Relaxed structures: W2Mo2SeTe7

In W2Mo2SeTe7, every W atom was replaced by Ti or Ta. Each began in the structure of W2Mo2SeTe7, and the atoms and the lattice relaxed within its symmetry.

Ti2Mo2SeTe7 (P3m1), held on the lattice of W2Mo2SeTe7, relaxed in rev-vdW-DF2 (VASP):
{"group": "P3m1", "cell": {"a": 3.504, "c": 27.943}, "sites": [["Mo", "1b", "1/3", "2/3", 0.1267], ["Mo", "1b", "1/3", "2/3", 0.6203], ["Se", "1b", "1/3", "2/3", 0.4388], ["Te", "1b", "1/3", "2/3", 0.3152], ["Te", "1b", "1/3", "2/3", 0.8065], ["Te", "1b", "1/3", "2/3", 0.9404], ["Te", "1c", "2/3", "1/3", 0.0614], ["Te", "1c", "2/3", "1/3", 0.1922], ["Te", "1c", "2/3", "1/3", 0.5549], ["Te", "1c", "2/3", "1/3", 0.6857], ["Ti", "1c", "2/3", "1/3", 0.3844], ["Ti", "1c", "2/3", "1/3", 0.8735]]}
